Crystal record: TaV2C2 (P63/mmc)

This crystal was modelled from HfTi2C2 (P63/mmc; itself made from Ti3C2 by substitution) by replacing Hf by Ta, then replacing Ti by V.

PBEsol: plane-wave DFT (GPAW), gave the structure
PET-OMat-S: machine-learned potential, relaxed for itself

Computing times, on virtual CPUs of a shared Intel Xeon server
Method | k-points | One run
PBEsol (GPAW) | 13×13×2 | 2.9 min on 2 CPUs
PET-OMat-S | n/a | under 1 s on 1 CPU
One run is the wall time to compute the 10-atom cell from scratch, at fixed geometry with those k-points, plus any analysis of its bands, orbitals and charges, which differs between methods.

A machine-learned potential finds that this structure, once disturbed, distorts and gains at least 115 meV per atom. The formation energy's elemental references include diamond-cubic C. The density of states is a broadened average over interpolated bands, and can be 20% or more from the value at the Fermi level itself.

The crystal is hexagonal (P63/mmc). Its primitive cell in JSON:
{"lattice_angstrom": [[3.0469, 0.0, 0.0], [-1.5234, 2.6387, 0.0], [0.0, 0.0, 14.1215]], "species": ["C", "C", "C", "C", "V", "V", "V", "V", "Ta", "Ta"], "fractional": [[0.6667, 0.3333, 0.9038], [0.3333, 0.6667, 0.4038], [0.6667, 0.3333, 0.5962], [0.3333, 0.6667, 0.0962], [0.3333, 0.6667, 0.8349], [0.6667, 0.3333, 0.3349], [0.6667, 0.3333, 0.1651], [0.3333, 0.6667, 0.6651], [0.0, 0.0, 0.0], [0.0, 0.0, 0.5]]}

Method | Formation energy (eV/atom) | Volume per atom (Å³) | Density of states at E_F (states/eV per atom)
PBEsol | −0.414 | 11.35 | 0.75
PET-OMat-S | −0.424 | 11.67 | n/a

It has no band gap in PBEsol, and the states at the Fermi level are mainly V d.

At 0 K, PET-OMat-S finds it unstable against strain.